Relaxed structures: Hf3Si2

The amount of Zr in Hf3Si2 was varied, by putting it in place of one Hf atom (6-fold site) in cells of 20 and 10 atoms. In each cell the atoms and the lattice relaxed.

Hf3Si2 (P4/mbm), relaxed in PBEsol (GPAW):
{"group": "P4/mbm", "cell": {"a": 6.99, "c": 3.618}, "sites": [["Hf", "2a", 0, 0, 0], ["Hf", "4h", 0.1738, 0.6738, 0.5], ["Si", "4g", 0.1239, 0.3761, 0]]}

Hf3Si2 (P4/mbm), relaxed in optB88-vdW (VASP):
{"group": "P4/mbm", "cell": {"a": 7.024, "c": 3.665}, "sites": [["Hf", "2a", 0, 0, 0], ["Hf", "4h", 0.174, 0.674, 0.5], ["Si", "4g", 0.124, 0.376, 0]]}

Zr substituting for Hf (6-fold site) in Hf3Si2 (P4/mbm), 8.33% Zr, relaxed in r2SCAN (VASP):
{"group": "Imm2", "cell": {"a": 7.339, "b": 9.889, "c": 9.899}, "sites": [["Hf", "2a", 0, 0, 0.3274], ["Hf", "2a", 0, 0, 0.6739], ["Hf", "2b", 0, 0.5, 0.1728], ["Hf", "4d", 0, 0.1731, 0.9995], ["Hf", "4d", 0, 0.327, 0.5002], ["Hf", "8e", 0.2484, 0.2501, 0.2501], ["Si", "4c", 0.2484, 0, 0.123], ["Si", "4c", 0.2497, 0.5, 0.3761], ["Si", "8e", 0.2493, 0.124, 0.5005], ["Zr", "2b", 0, 0.5, 0.8261]]}

Zr substituting for Hf (6-fold site) in Hf3Si2 (P4/mbm), 8.33% Zr, relaxed in PBEsol (GPAW):
{"group": "Imm2", "cell": {"a": 7.248, "b": 9.885, "c": 9.889}, "sites": [["Hf", "2a", 0, 0, 0.8266], ["Hf", "2b", 0, 0.5, 0.3257], ["Hf", "2b", 0, 0.5, 0.6733], ["Hf", "4d", 0, 0.1737, 0.4999], ["Hf", "4d", 0, 0.3263, 0.0003], ["Hf", "8e", 0.249, 0.2499, 0.75], ["Si", "4c", 0.2491, 0.5, 0.8765], ["Si", "4c", 0.2498, 0, 0.6239], ["Si", "8e", 0.2497, 0.376, 0.4998], ["Zr", "2a", 0, 0, 0.1742]]}

Zr substituting for Hf (6-fold site) in Hf3Si2 (P4/mbm), 16.7% Zr, relaxed in r2SCAN (VASP):
10
Lattice="0 0 3.6721 7.0069 -0.0068 0 -0.0068 7.0069 0" pbc="T T T"
Hf 0 0.003 0
Si 4.366 0.873 0
Si 0.866 2.634 0
Hf 3.497 3.5 0
Si 6.147 4.353 0
Si 2.621 6.141 0
Hf 2.286 1.214 1.836
Hf 5.794 2.283 1.836
Hf 1.211 4.713 1.836
Zr 4.713 5.787 1.836

Zr substituting for Hf (6-fold site) in Hf3Si2 (P4/mbm), 16.7% Zr, relaxed in PBEsol (GPAW):
10
Lattice="0 0 3.6251 6.9987 -0.0032 0 -0.0032 6.9987 0" pbc="T T T"
Hf 0 0.002 0
Si 4.364 0.87 0
Si 0.866 2.632 0
Hf 3.496 3.498 0
Si 6.136 4.357 0
Si 2.625 6.132 0
Hf 2.281 1.217 1.813
Hf 5.783 2.28 1.813
Hf 1.215 4.713 1.813
Zr 4.714 5.779 1.813

Zr substituting for Hf (6-fold site) in Hf3Si2 (P4/mbm), 16.7% Zr, relaxed in optB88-vdW (VASP):
10
Lattice="0 0 3.677 7.0351 -0.0047 0 -0.0047 7.0351 0" pbc="T T T"
Hf 0 0.003 0
Si 4.387 0.878 0
Si 0.872 2.643 0
Hf 3.513 3.515 0
Si 6.169 4.377 0
Si 2.633 6.164 0
Hf 2.291 1.224 1.839
Hf 5.812 2.289 1.839
Hf 1.222 4.738 1.839
Zr 4.739 5.807 1.839
